Relaxed structures: Zn4TeSSe2

Biaxial strain was applied to Zn4TeSSe2 in the (0001) plane. Positive strain is tensile. The atoms and the rest of the lattice relaxed, so that the only stress is the imposed one.

Zn4TeSSe2 (P3m1), relaxed in r2SCAN (VASP):
{"group": "P3m1", "cell": {"a": 4.035, "c": 39.743}, "sites": [["S", "1a", 0, 0, 0.6122], ["S", "1a", 0, 0, 0.7707], ["S", "1a", 0, 0, 0.9291], ["Se", "1c", "2/3", "1/3", 0.0085], ["Se", "1c", "2/3", "1/3", 0.1833], ["Se", "1c", "2/3", "1/3", 0.3584], ["Se", "1c", "2/3", "1/3", 0.5333], ["Se", "1c", "2/3", "1/3", 0.6917], ["Se", "1c", "2/3", "1/3", 0.8502], ["Te", "1a", 0, 0, 0.0966], ["Te", "1a", 0, 0, 0.2715], ["Te", "1a", 0, 0, 0.4466], ["Zn", "1a", 0, 0, 0.1629], ["Zn", "1a", 0, 0, 0.3379], ["Zn", "1a", 0, 0, 0.5129], ["Zn", "1a", 0, 0, 0.6711], ["Zn", "1a", 0, 0, 0.8296], ["Zn", "1a", 0, 0, 0.988], ["Zn", "1c", "2/3", "1/3", 0.0698], ["Zn", "1c", "2/3", "1/3", 0.2447], ["Zn", "1c", "2/3", "1/3", 0.4199], ["Zn", "1c", "2/3", "1/3", 0.5953], ["Zn", "1c", "2/3", "1/3", 0.7537], ["Zn", "1c", "2/3", "1/3", 0.9122]]}

Zn4TeSSe2 (P3m1), relaxed in LDA (GPAW):
{"group": "P3m1", "cell": {"a": 3.95, "c": 38.966}, "sites": [["S", "1a", 0, 0, 0.6121], ["S", "1a", 0, 0, 0.7705], ["S", "1a", 0, 0, 0.9289], ["Se", "1c", "2/3", "1/3", 0.0085], ["Se", "1c", "2/3", "1/3", 0.1834], ["Se", "1c", "2/3", "1/3", 0.3584], ["Se", "1c", "2/3", "1/3", 0.5333], ["Se", "1c", "2/3", "1/3", 0.6917], ["Se", "1c", "2/3", "1/3", 0.8501], ["Te", "1a", 0, 0, 0.0968], ["Te", "1a", 0, 0, 0.2717], ["Te", "1a", 0, 0, 0.4467], ["Zn", "1a", 0, 0, 0.163], ["Zn", "1a", 0, 0, 0.3379], ["Zn", "1a", 0, 0, 0.5128], ["Zn", "1a", 0, 0, 0.671], ["Zn", "1a", 0, 0, 0.8294], ["Zn", "1a", 0, 0, 0.9878], ["Zn", "1c", "2/3", "1/3", 0.0699], ["Zn", "1c", "2/3", "1/3", 0.2448], ["Zn", "1c", "2/3", "1/3", 0.4198], ["Zn", "1c", "2/3", "1/3", 0.5954], ["Zn", "1c", "2/3", "1/3", 0.7538], ["Zn", "1c", "2/3", "1/3", 0.9122]]}

Zn4TeSSe2 (P3m1), -2% biaxial strain in the (0001) plane, relaxed in r2SCAN (VASP):
{"group": "P3m1", "cell": {"a": 3.956, "c": 40.178}, "sites": [["S", "1a", 0, 0, 0.6125], ["S", "1a", 0, 0, 0.7711], ["S", "1a", 0, 0, 0.9294], ["Se", "1c", "2/3", "1/3", 0.0089], ["Se", "1c", "2/3", "1/3", 0.1839], ["Se", "1c", "2/3", "1/3", 0.3586], ["Se", "1c", "2/3", "1/3", 0.5335], ["Se", "1c", "2/3", "1/3", 0.6922], ["Se", "1c", "2/3", "1/3", 0.8508], ["Te", "1a", 0, 0, 0.0973], ["Te", "1a", 0, 0, 0.2721], ["Te", "1a", 0, 0, 0.4468], ["Zn", "1a", 0, 0, 0.1627], ["Zn", "1a", 0, 0, 0.3375], ["Zn", "1a", 0, 0, 0.5122], ["Zn", "1a", 0, 0, 0.6707], ["Zn", "1a", 0, 0, 0.8294], ["Zn", "1a", 0, 0, 0.9874], ["Zn", "1c", "2/3", "1/3", 0.0695], ["Zn", "1c", "2/3", "1/3", 0.2443], ["Zn", "1c", "2/3", "1/3", 0.419], ["Zn", "1c", "2/3", "1/3", 0.5947], ["Zn", "1c", "2/3", "1/3", 0.7535], ["Zn", "1c", "2/3", "1/3", 0.912]]}

Zn4TeSSe2 (P3m1), -2% biaxial strain in the (0001) plane, relaxed in LDA (GPAW):
{"group": "P3m1", "cell": {"a": 3.871, "c": 39.445}, "sites": [["S", "1a", 0, 0, 0.6125], ["S", "1a", 0, 0, 0.7709], ["S", "1a", 0, 0, 0.9293], ["Se", "1c", "2/3", "1/3", 0.009], ["Se", "1c", "2/3", "1/3", 0.1839], ["Se", "1c", "2/3", "1/3", 0.3588], ["Se", "1c", "2/3", "1/3", 0.5338], ["Se", "1c", "2/3", "1/3", 0.6922], ["Se", "1c", "2/3", "1/3", 0.8506], ["Te", "1a", 0, 0, 0.0974], ["Te", "1a", 0, 0, 0.2723], ["Te", "1a", 0, 0, 0.4472], ["Zn", "1a", 0, 0, 0.1624], ["Zn", "1a", 0, 0, 0.3374], ["Zn", "1a", 0, 0, 0.5123], ["Zn", "1a", 0, 0, 0.6706], ["Zn", "1a", 0, 0, 0.829], ["Zn", "1a", 0, 0, 0.9874], ["Zn", "1c", "2/3", "1/3", 0.0693], ["Zn", "1c", "2/3", "1/3", 0.2443], ["Zn", "1c", "2/3", "1/3", 0.4192], ["Zn", "1c", "2/3", "1/3", 0.595], ["Zn", "1c", "2/3", "1/3", 0.7534], ["Zn", "1c", "2/3", "1/3", 0.9118]]}

Zn4TeSSe2 (P3m1), -1% biaxial strain in the (0001) plane, relaxed in r2SCAN (VASP):
{"group": "P3m1", "cell": {"a": 3.996, "c": 39.957}, "sites": [["S", "1a", 0, 0, 0.6123], ["S", "1a", 0, 0, 0.7709], ["S", "1a", 0, 0, 0.9294], ["Se", "1c", "2/3", "1/3", 0.0088], ["Se", "1c", "2/3", "1/3", 0.1836], ["Se", "1c", "2/3", "1/3", 0.3584], ["Se", "1c", "2/3", "1/3", 0.5333], ["Se", "1c", "2/3", "1/3", 0.6919], ["Se", "1c", "2/3", "1/3", 0.8505], ["Te", "1a", 0, 0, 0.097], ["Te", "1a", 0, 0, 0.2718], ["Te", "1a", 0, 0, 0.4466], ["Zn", "1a", 0, 0, 0.163], ["Zn", "1a", 0, 0, 0.3377], ["Zn", "1a", 0, 0, 0.5125], ["Zn", "1a", 0, 0, 0.6708], ["Zn", "1a", 0, 0, 0.8294], ["Zn", "1a", 0, 0, 0.9879], ["Zn", "1c", "2/3", "1/3", 0.0698], ["Zn", "1c", "2/3", "1/3", 0.2445], ["Zn", "1c", "2/3", "1/3", 0.4193], ["Zn", "1c", "2/3", "1/3", 0.595], ["Zn", "1c", "2/3", "1/3", 0.7535], ["Zn", "1c", "2/3", "1/3", 0.9121]]}

Zn4TeSSe2 (P3m1), -1% biaxial strain in the (0001) plane, relaxed in LDA (GPAW):
{"group": "P3m1", "cell": {"a": 3.91, "c": 39.203}, "sites": [["S", "1a", 0, 0, 0.6123], ["S", "1a", 0, 0, 0.7707], ["S", "1a", 0, 0, 0.9291], ["Se", "1c", "2/3", "1/3", 0.0087], ["Se", "1c", "2/3", "1/3", 0.1836], ["Se", "1c", "2/3", "1/3", 0.3586], ["Se", "1c", "2/3", "1/3", 0.5336], ["Se", "1c", "2/3", "1/3", 0.692], ["Se", "1c", "2/3", "1/3", 0.8504], ["Te", "1a", 0, 0, 0.0971], ["Te", "1a", 0, 0, 0.272], ["Te", "1a", 0, 0, 0.447], ["Zn", "1a", 0, 0, 0.1627], ["Zn", "1a", 0, 0, 0.3376], ["Zn", "1a", 0, 0, 0.5126], ["Zn", "1a", 0, 0, 0.6708], ["Zn", "1a", 0, 0, 0.8292], ["Zn", "1a", 0, 0, 0.9876], ["Zn", "1c", "2/3", "1/3", 0.0696], ["Zn", "1c", "2/3", "1/3", 0.2445], ["Zn", "1c", "2/3", "1/3", 0.4195], ["Zn", "1c", "2/3", "1/3", 0.5952], ["Zn", "1c", "2/3", "1/3", 0.7536], ["Zn", "1c", "2/3", "1/3", 0.912]]}

Zn4TeSSe2 (P3m1), +1% biaxial strain in the (0001) plane, relaxed in r2SCAN (VASP):
{"group": "P3m1", "cell": {"a": 4.077, "c": 39.505}, "sites": [["S", "1a", 0, 0, 0.612], ["S", "1a", 0, 0, 0.7704], ["S", "1a", 0, 0, 0.9287], ["Se", "1c", "2/3", "1/3", 0.0081], ["Se", "1c", "2/3", "1/3", 0.1832], ["Se", "1c", "2/3", "1/3", 0.3583], ["Se", "1c", "2/3", "1/3", 0.5332], ["Se", "1c", "2/3", "1/3", 0.6914], ["Se", "1c", "2/3", "1/3", 0.8498], ["Te", "1a", 0, 0, 0.0963], ["Te", "1a", 0, 0, 0.2715], ["Te", "1a", 0, 0, 0.4465], ["Zn", "1a", 0, 0, 0.1632], ["Zn", "1a", 0, 0, 0.3384], ["Zn", "1a", 0, 0, 0.5133], ["Zn", "1a", 0, 0, 0.6712], ["Zn", "1a", 0, 0, 0.8296], ["Zn", "1a", 0, 0, 0.988], ["Zn", "1c", "2/3", "1/3", 0.07], ["Zn", "1c", "2/3", "1/3", 0.2452], ["Zn", "1c", "2/3", "1/3", 0.4203], ["Zn", "1c", "2/3", "1/3", 0.5955], ["Zn", "1c", "2/3", "1/3", 0.7538], ["Zn", "1c", "2/3", "1/3", 0.9122]]}

Zn4TeSSe2 (P3m1), +1% biaxial strain in the (0001) plane, relaxed in LDA (GPAW):
{"group": "P3m1", "cell": {"a": 3.989, "c": 38.734}, "sites": [["S", "1a", 0, 0, 0.6119], ["S", "1a", 0, 0, 0.7703], ["S", "1a", 0, 0, 0.9287], ["Se", "1c", "2/3", "1/3", 0.0083], ["Se", "1c", "2/3", "1/3", 0.1832], ["Se", "1c", "2/3", "1/3", 0.3581], ["Se", "1c", "2/3", "1/3", 0.5331], ["Se", "1c", "2/3", "1/3", 0.6915], ["Se", "1c", "2/3", "1/3", 0.8499], ["Te", "1a", 0, 0, 0.0965], ["Te", "1a", 0, 0, 0.2715], ["Te", "1a", 0, 0, 0.4464], ["Zn", "1a", 0, 0, 0.1632], ["Zn", "1a", 0, 0, 0.3381], ["Zn", "1a", 0, 0, 0.5131], ["Zn", "1a", 0, 0, 0.6712], ["Zn", "1a", 0, 0, 0.8296], ["Zn", "1a", 0, 0, 0.9881], ["Zn", "1c", "2/3", "1/3", 0.0702], ["Zn", "1c", "2/3", "1/3", 0.2451], ["Zn", "1c", "2/3", "1/3", 0.4201], ["Zn", "1c", "2/3", "1/3", 0.5956], ["Zn", "1c", "2/3", "1/3", 0.754], ["Zn", "1c", "2/3", "1/3", 0.9124]]}

Zn4TeSSe2 (P3m1), +2% biaxial strain in the (0001) plane, relaxed in r2SCAN (VASP):
{"group": "P3m1", "cell": {"a": 4.117, "c": 39.286}, "sites": [["S", "1a", 0, 0, 0.6119], ["S", "1a", 0, 0, 0.7702], ["S", "1a", 0, 0, 0.9285], ["Se", "1c", "2/3", "1/3", 0.0079], ["Se", "1c", "2/3", "1/3", 0.1831], ["Se", "1c", "2/3", "1/3", 0.358], ["Se", "1c", "2/3", "1/3", 0.5329], ["Se", "1c", "2/3", "1/3", 0.6913], ["Se", "1c", "2/3", "1/3", 0.8496], ["Te", "1a", 0, 0, 0.0961], ["Te", "1a", 0, 0, 0.2712], ["Te", "1a", 0, 0, 0.4461], ["Zn", "1a", 0, 0, 0.1635], ["Zn", "1a", 0, 0, 0.3386], ["Zn", "1a", 0, 0, 0.5134], ["Zn", "1a", 0, 0, 0.6715], ["Zn", "1a", 0, 0, 0.8298], ["Zn", "1a", 0, 0, 0.9881], ["Zn", "1c", "2/3", "1/3", 0.0704], ["Zn", "1c", "2/3", "1/3", 0.2455], ["Zn", "1c", "2/3", "1/3", 0.4204], ["Zn", "1c", "2/3", "1/3", 0.5957], ["Zn", "1c", "2/3", "1/3", 0.754], ["Zn", "1c", "2/3", "1/3", 0.9123]]}

Zn4TeSSe2 (P3m1), +2% biaxial strain in the (0001) plane, relaxed in LDA (GPAW):
{"group": "P3m1", "cell": {"a": 4.029, "c": 38.507}, "sites": [["S", "1a", 0, 0, 0.6117], ["S", "1a", 0, 0, 0.7701], ["S", "1a", 0, 0, 0.9285], ["Se", "1c", "2/3", "1/3", 0.0081], ["Se", "1c", "2/3", "1/3", 0.183], ["Se", "1c", "2/3", "1/3", 0.3579], ["Se", "1c", "2/3", "1/3", 0.5328], ["Se", "1c", "2/3", "1/3", 0.6913], ["Se", "1c", "2/3", "1/3", 0.8496], ["Te", "1a", 0, 0, 0.0963], ["Te", "1a", 0, 0, 0.2712], ["Te", "1a", 0, 0, 0.4462], ["Zn", "1a", 0, 0, 0.1634], ["Zn", "1a", 0, 0, 0.3384], ["Zn", "1a", 0, 0, 0.5133], ["Zn", "1a", 0, 0, 0.6715], ["Zn", "1a", 0, 0, 0.8298], ["Zn", "1a", 0, 0, 0.9882], ["Zn", "1c", "2/3", "1/3", 0.0705], ["Zn", "1c", "2/3", "1/3", 0.2454], ["Zn", "1c", "2/3", "1/3", 0.4204], ["Zn", "1c", "2/3", "1/3", 0.5957], ["Zn", "1c", "2/3", "1/3", 0.7541], ["Zn", "1c", "2/3", "1/3", 0.9125]]}

Zn4TeSSe2 (P3m1), +2% biaxial strain in the (0001) plane, other dimensions held, relaxed in r2SCAN (VASP):
{"group": "P3m1", "cell": {"a": 4.117, "c": 39.749}, "sites": [["S", "1a", 0, 0, 0.6119], ["S", "1a", 0, 0, 0.7705], ["S", "1a", 0, 0, 0.9291], ["Se", "1c", "2/3", "1/3", 0.0085], ["Se", "1c", "2/3", "1/3", 0.1833], ["Se", "1c", "2/3", "1/3", 0.358], ["Se", "1c", "2/3", "1/3", 0.5328], ["Se", "1c", "2/3", "1/3", 0.6913], ["Se", "1c", "2/3", "1/3", 0.85], ["Te", "1a", 0, 0, 0.0964], ["Te", "1a", 0, 0, 0.2712], ["Te", "1a", 0, 0, 0.446], ["Zn", "1a", 0, 0, 0.1634], ["Zn", "1a", 0, 0, 0.3381], ["Zn", "1a", 0, 0, 0.5129], ["Zn", "1a", 0, 0, 0.6712], ["Zn", "1a", 0, 0, 0.8298], ["Zn", "1a", 0, 0, 0.9884], ["Zn", "1c", "2/3", "1/3", 0.0705], ["Zn", "1c", "2/3", "1/3", 0.2454], ["Zn", "1c", "2/3", "1/3", 0.4201], ["Zn", "1c", "2/3", "1/3", 0.5951], ["Zn", "1c", "2/3", "1/3", 0.7537], ["Zn", "1c", "2/3", "1/3", 0.9124]]}

Zn4TeSSe2 (P3m1), +2% biaxial strain in the (0001) plane, other dimensions held, relaxed in LDA (GPAW):
{"group": "P3m1", "cell": {"a": 4.029, "c": 38.966}, "sites": [["S", "1a", 0, 0, 0.6119], ["S", "1a", 0, 0, 0.7704], ["S", "1a", 0, 0, 0.9288], ["Se", "1c", "2/3", "1/3", 0.0084], ["Se", "1c", "2/3", "1/3", 0.1832], ["Se", "1c", "2/3", "1/3", 0.3581], ["Se", "1c", "2/3", "1/3", 0.5329], ["Se", "1c", "2/3", "1/3", 0.6914], ["Se", "1c", "2/3", "1/3", 0.8499], ["Te", "1a", 0, 0, 0.0964], ["Te", "1a", 0, 0, 0.2713], ["Te", "1a", 0, 0, 0.4462], ["Zn", "1a", 0, 0, 0.1632], ["Zn", "1a", 0, 0, 0.3381], ["Zn", "1a", 0, 0, 0.513], ["Zn", "1a", 0, 0, 0.6713], ["Zn", "1a", 0, 0, 0.8297], ["Zn", "1a", 0, 0, 0.9882], ["Zn", "1c", "2/3", "1/3", 0.0704], ["Zn", "1c", "2/3", "1/3", 0.2453], ["Zn", "1c", "2/3", "1/3", 0.4201], ["Zn", "1c", "2/3", "1/3", 0.5955], ["Zn", "1c", "2/3", "1/3", 0.7539], ["Zn", "1c", "2/3", "1/3", 0.9124]]}
